AlCo3Ag (R3m)

AlCo3Ag was built from IrCo3Pt (R3m; itself made from Co by substitution) by replacing Pt by Ag, then replacing Ir by Al.

Method
Structure relaxed by r2SCAN in the program VASP. Relaxed separately: PBEsol (VASP), the machine-learned potential MACE-MPA-0 and BEEF-vdW (VASP).

Computing times, on virtual CPUs of a shared Intel Xeon server
Method | k-points | One run
r2SCAN (VASP) | 15×15×15 | not given
PBEsol (VASP) | 15×15×15 | not given
BEEF-vdW (VASP) | 15×15×15 | not given
MACE-MPA-0 | n/a | under 1 s on 1 CPU
PBEsol+DMFT (w2dynamics) | 14×14×14 | 17 min on 8 CPUs
One run is the wall time to compute the 5-atom cell from scratch, at fixed geometry with those k-points, plus any analysis of its bands, orbitals and charges, which differs between methods. DMFT's k-points and times are for primitive cells, which can have fewer atoms, and one run covers its bands and all the iterations of its loop.

r2SCAN tends to overstate a metal's moments. BEEF-vdW is a GGA with nonlocal correlation for dispersion forces, fitted with surface chemistry in mind. The density of states is a broadened average over interpolated bands, and can be 20% or more from the value at the Fermi level itself. Bulk AlCo3Ag was computed with parallel spins. At its relaxed geometry under PBEsol, one antiparallel start ends about 95 meV per magnetic atom higher, and no other order was tried. That test may not hold for r2SCAN, which finds much larger moments.

Structure
data_AlCo3Ag
_symmetry_space_group_name_H-M 'R3m'
_symmetry_Int_Tables_number 160
_cell_length_a 2.657
_cell_length_b 2.657
_cell_length_c 31.431
_cell_angle_alpha 90
_cell_angle_beta 90
_cell_angle_gamma 120
loop_
_atom_site_label
_atom_site_fract_x
_atom_site_fract_y
_atom_site_fract_z
Co1 0 0 0.4072
Co2 0 0 0.8003
Co3 0 0 0.5941
Al1 0 0 0.1984
Ag1 0 0 0.0001

Stability
At 0 K, MACE-MPA-0 finds it unstable, with imaginary vibration in a supercell of 80 atoms (down to 29i cm⁻¹). In r2SCAN it is unstable against its elements.

Properties
Property | r2SCAN | PBEsol | MACE-MPA-0 | BEEF-vdW
Formation energy (eV/atom) | 0.114 | 0.111 | 0.104 | 0.115
Spin moment per atom (μB) | 0.98 | 0.77 | n/a | 0.86
Volume per atom (Å³) | 12.81 | 12.31 | 12.97 | 13.16
Bulk modulus (GPa) | n/a | n/a | 143 | n/a
Density of states at E_F (states/eV per atom) | 0.55 | 1.04 | n/a | 0.94

It has no band gap in r2SCAN, and the states at the Fermi level are mainly Co d. Dynamical mean-field theory (PBEsol+DMFT in w2dynamics; U = 7.3 eV and J = 0.88 eV on Co d) describes the paramagnet at 600 K. Such results depend on U and J. The paramagnet is a metal whose quasiparticles are damped, so its mass enhancement is rough. It has a mass enhancement of 3.4 and unscreened d moments of up to 1.4 μB.